Relaxed structures: AgInSO5

In AgInSO5, every In atom was replaced by Al, Sc or Ga. Each began in the structure of AgInSO5, and the atoms and the lattice relaxed within its symmetry.

AgInSO5 (C2/c), relaxed in r2SCAN (our DFT code):
{"group": "C2/c", "cell": {"a": 7.246, "b": 8.997, "c": 7.27, "beta": 115.94}, "sites": [["Ag", "4e", 0, 0.3325, 0.75], ["In", "4a", 0, 0, 0], ["O", "4e", 0, 0.0886, 0.75], ["O", "8f", 0.089, 0.2318, 0.1418], ["O", "8f", 0.1609, 0.4242, 0.3998], ["S", "4e", 0, 0.3262, 0.25]]}

AgInSO5 (C2/c), relaxed in PBEsol (our DFT code):
{"group": "C2/c", "cell": {"a": 7.309, "b": 8.924, "c": 7.28, "beta": 116.11}, "sites": [["Ag", "4e", 0, 0.3321, 0.75], ["In", "4a", 0, 0, 0], ["O", "4e", 0, 0.0906, 0.75], ["O", "8f", 0.0875, 0.2333, 0.1401], ["O", "8f", 0.1614, 0.4287, 0.3991], ["S", "4e", 0, 0.3285, 0.25]]}

AgInSO5 (C2/c), relaxed in r2SCAN-L (VASP):
{"group": "C2/c", "cell": {"a": 7.278, "b": 9.043, "c": 7.286, "beta": 116.28}, "sites": [["Ag", "4e", 0, 0.3333, 0.75], ["In", "4a", 0, 0, 0], ["O", "4e", 0, 0.0899, 0.75], ["O", "8f", 0.0897, 0.2316, 0.1425], ["O", "8f", 0.161, 0.4238, 0.4014], ["S", "4e", 0, 0.3256, 0.25]]}

AgAlSO5 (C2/c), unstable to distortion according to a learned potential, relaxed in PBEsol (our DFT code):
{"group": "C2/c", "cell": {"a": 6.819, "b": 8.53, "c": 6.718, "beta": 114.58}, "sites": [["Ag", "4e", 0, 0.3251, 0.75], ["Al", "4a", 0, 0, 0], ["O", "4e", 0, 0.062, 0.75], ["O", "8f", 0.0851, 0.2171, 0.1223], ["O", "8f", 0.1751, 0.4213, 0.4011], ["S", "4e", 0, 0.3187, 0.25]]}

AgAlSO5 (C2/c), unstable to distortion according to a learned potential, relaxed in r2SCAN-L (VASP):
{"group": "C2/c", "cell": {"a": 6.805, "b": 8.605, "c": 6.688, "beta": 114.43}, "sites": [["Ag", "4e", 0, 0.3275, 0.75], ["Al", "4a", 0, 0, 0], ["O", "4e", 0, 0.0607, 0.75], ["O", "8f", 0.0859, 0.2148, 0.1224], ["O", "8f", 0.1746, 0.4167, 0.4021], ["S", "4e", 0, 0.3156, 0.25]]}

AgScSO5 (C2/c), relaxed in PBEsol (our DFT code):
{"group": "C2/c", "cell": {"a": 7.262, "b": 8.617, "c": 7.515, "beta": 117.26}, "sites": [["Ag", "4e", 0, 0.3165, 0.75], ["O", "4e", 0, 0.0713, 0.75], ["O", "8f", 0.069, 0.2339, 0.1292], ["O", "8f", 0.1717, 0.4361, 0.3848], ["S", "4e", 0, 0.3318, 0.25], ["Sc", "4a", 0, 0, 0]]}

AgScSO5 (C2/c), relaxed in r2SCAN-L (VASP):
{"group": "C2/c", "cell": {"a": 7.193, "b": 8.756, "c": 7.469, "beta": 117.04}, "sites": [["Ag", "4e", 0, 0.3215, 0.75], ["O", "4e", 0, 0.0742, 0.75], ["O", "8f", 0.0764, 0.2306, 0.134], ["O", "8f", 0.1701, 0.4289, 0.3901], ["S", "4e", 0, 0.327, 0.25], ["Sc", "4a", 0, 0, 0]]}

AgGaSO5 (C2/c), unstable to distortion according to a learned potential, relaxed in PBEsol (our DFT code):
{"group": "C2/c", "cell": {"a": 6.922, "b": 8.75, "c": 6.734, "beta": 113.99}, "sites": [["Ag", "4e", 0, 0.331, 0.75], ["Ga", "4a", 0, 0, 0], ["O", "4e", 0, 0.0736, 0.75], ["O", "8f", 0.0925, 0.2214, 0.1294], ["O", "8f", 0.1674, 0.4204, 0.406], ["S", "4e", 0, 0.3204, 0.25]]}

AgGaSO5 (C2/c), unstable to distortion according to a learned potential, relaxed in r2SCAN-L (VASP):
{"group": "C2/c", "cell": {"a": 6.907, "b": 8.86, "c": 6.73, "beta": 113.99}, "sites": [["Ag", "4e", 0, 0.3328, 0.75], ["Ga", "4a", 0, 0, 0], ["O", "4e", 0, 0.0723, 0.75], ["O", "8f", 0.0935, 0.2201, 0.1303], ["O", "8f", 0.1669, 0.4161, 0.4072], ["S", "4e", 0, 0.3179, 0.25]]}

AgGaSO5 (C2/c), held on the lattice of AgInSO5, relaxed in r2SCAN (our DFT code):
{"group": "C2/c", "cell": {"a": 7.246, "b": 8.997, "c": 7.27, "beta": 115.94}, "sites": [["Ag", "4e", 0, 0.32, 0.75], ["Ga", "4a", 0, 0, 0], ["O", "4e", 0, 0.0627, 0.75], ["O", "8f", 0.0704, 0.2246, 0.1238], ["O", "8f", 0.1703, 0.4188, 0.3855], ["S", "4e", 0, 0.3205, 0.25]]}

AgGaSO5 (C2/c), held on the lattice of AgInSO5, relaxed in PBEsol (our DFT code):
{"group": "C2/c", "cell": {"a": 7.309, "b": 8.924, "c": 7.28, "beta": 116.11}, "sites": [["Ag", "4e", 0, 0.3196, 0.75], ["Ga", "4a", 0, 0, 0], ["O", "4e", 0, 0.0661, 0.75], ["O", "8f", 0.0671, 0.2262, 0.1211], ["O", "8f", 0.1708, 0.4239, 0.3834], ["S", "4e", 0, 0.3234, 0.25]]}

AgGaSO5 (C2/c), held on the lattice of AgInSO5, relaxed in r2SCAN-L (VASP):
{"group": "C2/c", "cell": {"a": 7.279, "b": 9.042, "c": 7.286, "beta": 116.29}, "sites": [["Ag", "4e", 0, 0.3216, 0.75], ["Ga", "4a", 0, 0, 0], ["O", "4e", 0, 0.0647, 0.75], ["O", "8f", 0.0721, 0.2235, 0.1249], ["O", "8f", 0.1703, 0.4176, 0.3878], ["S", "4e", 0, 0.3193, 0.25]]}
